Relaxed structures: TiNbCu4

In TiNbCu4, a fraction x of the Nb atoms was replaced by Ta. Every composition used one cell of 12 atoms with 2 of these sites, and the atoms and the lattice relaxed.

TiNbCu4 (Immm), relaxed in r2SCAN (our DFT code):
{"group": "Immm", "cell": {"a": 4.249, "b": 5.068, "c": 7.365}, "sites": [["Cu", "8l", 0, 0.2507, 0.3333], ["Nb", "2d", 0, 0.5, 0], ["Ti", "2a", 0, 0, 0]]}

TiNbCu4 (started in Immm), relaxed in PBEsol (our DFT code) (doubtful: it relaxed to a cell whose proportions differ from the given one's by over 8%):
{"group": "C2/m", "cell": {"a": 8.445, "b": 5.049, "c": 4.222, "beta": 119.98}, "sites": [["Cu", "8j", 0.1667, 0.2493, 0.6666], ["Nb", "2b", 0, 0.5, 0], ["Ti", "2a", 0, 0, 0]]}

TiNbCu4 (started in Immm), relaxed in GAM (VASP):
{"group": "C2/m", "cell": {"a": 8.671, "b": 5.165, "c": 4.334, "beta": 119.98}, "sites": [["Cu", "8j", 0.1667, 0.2496, 0.6667], ["Nb", "2b", 0, 0.5, 0], ["Ti", "2a", 0, 0, 0]]}

TiNbCu4 (Immm), relaxed in r2SCAN+D3(BJ)-ATM (our DFT code):
{"group": "Immm", "cell": {"a": 4.235, "b": 5.051, "c": 7.341}, "sites": [["Cu", "8l", 0, 0.2508, 0.3333], ["Nb", "2d", 0, 0.5, 0], ["Ti", "2a", 0, 0, 0]]}

TiNbCu4 (Immm), relaxed in HSE06 (our DFT code):
{"group": "Immm", "cell": {"a": 4.305, "b": 5.018, "c": 7.463}, "sites": [["Cu", "8l", 0, 0.2503, 0.3332], ["Nb", "2d", 0, 0.5, 0], ["Ti", "2a", 0, 0, 0]]}

TiNbCu4 (Immm), relaxed in HISS (our DFT code):
{"group": "Immm", "cell": {"a": 4.307, "b": 4.985, "c": 7.462}, "sites": [["Cu", "8l", 0, 0.2502, 0.3332], ["Nb", "2d", 0, 0.5, 0], ["Ti", "2a", 0, 0, 0]]}

Ti2TaNbCu8 (C2/m), relaxed in GAM (VASP):
{"group": "C2/m", "cell": {"a": 8.652, "b": 5.179, "c": 8.65, "beta": 120.0}, "sites": [["Cu", "8j", 0.1664, 0.25, 0.3328], ["Cu", "8j", 0.167, 0.2496, 0.8339], ["Nb", "2d", 0, 0.5, 0.5], ["Ta", "2b", 0, 0.5, 0], ["Ti", "2a", 0, 0, 0], ["Ti", "2c", 0, 0, 0.5]]}

Ti2TaNbCu8 (C2/m), relaxed in r2SCAN+D3(BJ)-ATM (our DFT code):
{"group": "C2/m", "cell": {"a": 8.456, "b": 5.066, "c": 8.453, "beta": 120.0}, "sites": [["Cu", "8j", 0.1665, 0.2499, 0.3329], ["Cu", "8j", 0.1669, 0.2492, 0.8338], ["Nb", "2d", 0, 0.5, 0.5], ["Ta", "2b", 0, 0.5, 0], ["Ti", "2a", 0, 0, 0], ["Ti", "2c", 0, 0, 0.5]]}

Ti2TaNbCu8 (C2/m), relaxed in HSE06 (our DFT code):
{"group": "C2/m", "cell": {"a": 8.598, "b": 5.036, "c": 8.597, "beta": 119.99}, "sites": [["Cu", "8j", 0.1666, 0.2501, 0.333], ["Cu", "8j", 0.167, 0.2497, 0.8338], ["Nb", "2d", 0, 0.5, 0.5], ["Ta", "2b", 0, 0.5, 0], ["Ti", "2a", 0, 0, 0], ["Ti", "2c", 0, 0, 0.5]]}

Ti2TaNbCu8 (C2/m), relaxed in HISS (our DFT code):
{"group": "C2/m", "cell": {"a": 8.598, "b": 5.004, "c": 8.598, "beta": 119.99}, "sites": [["Cu", "8j", 0.1666, 0.2502, 0.333], ["Cu", "8j", 0.167, 0.2497, 0.8339], ["Nb", "2d", 0, 0.5, 0.5], ["Ta", "2b", 0, 0.5, 0], ["Ti", "2a", 0, 0, 0], ["Ti", "2c", 0, 0, 0.5]]}

TiTaCu4 (Immm), relaxed in r2SCAN (our DFT code):
{"group": "Immm", "cell": {"a": 4.234, "b": 5.099, "c": 7.332}, "sites": [["Cu", "8l", 0, 0.2501, 0.3333], ["Ta", "2d", 0, 0.5, 0], ["Ti", "2a", 0, 0, 0]]}

TiTaCu4 (Immm), relaxed in PBEsol (our DFT code) (doubtful: it relaxed to a cell whose proportions differ from the given one's by over 8%):
{"group": "Immm", "cell": {"a": 4.21, "b": 5.08, "c": 7.29}, "sites": [["Cu", "8l", 0, 0.2502, 0.3333], ["Ta", "2d", 0, 0.5, 0], ["Ti", "2a", 0, 0, 0]]}

TiTaCu4 (Immm), relaxed in r2SCAN+D3(BJ)-ATM (our DFT code):
{"group": "Immm", "cell": {"a": 4.218, "b": 5.08, "c": 7.306}, "sites": [["Cu", "8l", 0, 0.2502, 0.3333], ["Ta", "2d", 0, 0.5, 0], ["Ti", "2a", 0, 0, 0]]}

TiTaCu4 (Immm), relaxed in HSE06 (our DFT code):
{"group": "Immm", "cell": {"a": 4.292, "b": 5.055, "c": 7.431}, "sites": [["Cu", "8l", 0, 0.2499, 0.3332], ["Ta", "2d", 0, 0.5, 0], ["Ti", "2a", 0, 0, 0]]}

TiTaCu4 (Immm), relaxed in HISS (our DFT code):
{"group": "Immm", "cell": {"a": 4.29, "b": 5.024, "c": 7.429}, "sites": [["Cu", "8l", 0, 0.2498, 0.3332], ["Ta", "2d", 0, 0.5, 0], ["Ti", "2a", 0, 0, 0]]}
